Magnetic moments of Nd7Ni5In6Ge3 (P-6)

The starting structure is Materials Project mp-1220717.

Method
VASP relaxed the atoms and the lattice in PBE, with PBE PAW potentials (Ni_pv, Ge_d, In_d, Nd_3), a 520 eV cutoff, Gaussian smearing of 0.1 eV and 3×3×6 k-points along the computed cell's own vectors. The spins are collinear and spin–orbit coupling is left out, so no moment has an orbital part. An atom's moment is the part within a sphere round it, so the atoms' moments needn't add up to the cell's.

Computing times, on virtual CPUs of a shared server
Method | k-points | Work | Runs | Total CPU time
PBE (VASP) | 3×3×6 | 1 cell of 21 atoms, relaxed | 5 | 8.7 h
A total includes any relaxation, mostly from another method's geometry, and further runs for band edges, spin states, other properties or references, whose cells and meshes can differ.

The 4f electrons of Nd are frozen in the core, as in Nd³⁺, so no computed moment includes theirs. By Hund's rules the free ion has 3.27 μB, from spin and orbit together, and a crystal's field can lower that. The PBE formation energy is against the pure elements, each relaxed by the same method, and has no fitted corrections. In a test on known compounds, such values lay typically 0.05 eV per atom from measured enthalpies, and over 0.18 in one case of ten. It doesn't show whether the crystal is stable against other compounds.

Results
Net spin moment of the 21-atom cell, without the 4f electrons of Nd: PBE gives 0.00 μB
Formation energy: PBE gives −0.608 eV/atom
Volume: PBE gives 22.39 Å³ per atom

In PBE the state given has no atom with a moment of 0.1 μB or more, and no gap or one of under 0.1 eV. Its spins started with sizes of 1.5 μB on Ni. The crystal was first relaxed from a start with parallel spins, and two other patterns of signs were then tried at that geometry. Both ended with much the same moments as the first. An order that wasn't tried may lie lower. The relaxation kept the symmetry of the atoms and their starting spins. Any distortions of under 0.02 Å were then averaged out.

Structure
The crystal is hexagonal, P-6 (No. 174), with a = 11.444 Å, c = 4.146 Å. These and the sites are of the conventional cell, and the computed one has 21 atoms.

Element | Site | Position | Spin moment in PBE, without the 4f electrons of Nd (μB)
Ni | 1a | 0, 0, 0 | 0.00
Ni | 1e | 2/3, 1/3, 0 | 0.00
Ni | 3k | 0.2518, 0.4199, 1/2 | 0.00
Ge | 3k | 0.1029, 0.5127, 1/2 | 0.00
In | 3k | 0.1693, 0.1520, 1/2 | 0.00
In | 3k | 0.4953, 0.1855, 1/2 | 0.00
Nd | 3j | 0.0406, 0.2881, 0 | 0.00
Nd | 3j | 0.6359, 0.0449, 0 | 0.00
Nd | 1c | 1/3, 2/3, 0 | 0.00